Relaxed structures: LuGaPAs

Biaxial strain was applied to LuGaPAs in the (010) plane. Positive strain is tensile. Indices refer to the conventional cell of the ordered crystal (Pmm2). On the tetragonal axes of the simpler crystal in which P and As aren't told apart, (010) is of the type {100}. The atoms and the rest of the lattice relaxed, so that the only stress is the imposed one.

LuGaPAs (Pmm2), relaxed in PBEsol (VASP):
{"group": "Pmm2", "cell": {"a": 4.05, "b": 4.127, "c": 6.101}, "sites": [["As", "1d", 0.5, 0.5, 0.9695], ["Ga", "1c", 0.5, 0, 0.7421], ["Lu", "1b", 0, 0.5, 0.2606], ["P", "1a", 0, 0, 0.5278]]}

LuGaPAs (Pmm2), -1.6% biaxial strain in the (010) plane, relaxed in PBEsol (VASP):
{"group": "Pmm2", "cell": {"a": 3.985, "b": 4.191, "c": 6.004}, "sites": [["As", "1d", 0.5, 0.5, 0.9669], ["Ga", "1c", 0.5, 0, 0.7434], ["Lu", "1b", 0, 0.5, 0.264], ["P", "1a", 0, 0, 0.5257]]}

LuGaPAs (Pmm2), -0.8% biaxial strain in the (010) plane, relaxed in PBEsol (VASP):
{"group": "Pmm2", "cell": {"a": 4.017, "b": 4.158, "c": 6.053}, "sites": [["As", "1d", 0.5, 0.5, 0.9683], ["Ga", "1c", 0.5, 0, 0.7427], ["Lu", "1b", 0, 0.5, 0.2622], ["P", "1a", 0, 0, 0.5269]]}

LuGaPAs (Pmm2), +0.8% biaxial strain in the (010) plane, relaxed in PBEsol (VASP):
{"group": "Pmm2", "cell": {"a": 4.082, "b": 4.098, "c": 6.15}, "sites": [["As", "1d", 0.5, 0.5, 0.9707], ["Ga", "1c", 0.5, 0, 0.7415], ["Lu", "1b", 0, 0.5, 0.2592], ["P", "1a", 0, 0, 0.5286]]}

LuGaPAs (Pmm2), +1.6% biaxial strain in the (010) plane, relaxed in PBEsol (VASP):
{"group": "Pmm2", "cell": {"a": 4.072, "b": 4.114, "c": 6.199}, "sites": [["As", "1d", 0.5, 0.5, 0.0282], ["Ga", "1b", 0, 0.5, 0.2589], ["Lu", "1c", 0.5, 0, 0.7421], ["P", "1a", 0, 0, 0.4708]]}

LuGaPAs (Pmm2), +1.6% biaxial strain in the (010) plane, other dimensions held, relaxed in PBEsol (VASP):
{"group": "Pmm2", "cell": {"a": 4.114, "b": 4.127, "c": 6.199}, "sites": [["As", "1d", 0.5, 0.5, 0.9713], ["Ga", "1c", 0.5, 0, 0.7417], ["Lu", "1b", 0, 0.5, 0.2591], ["P", "1a", 0, 0, 0.5279]]}
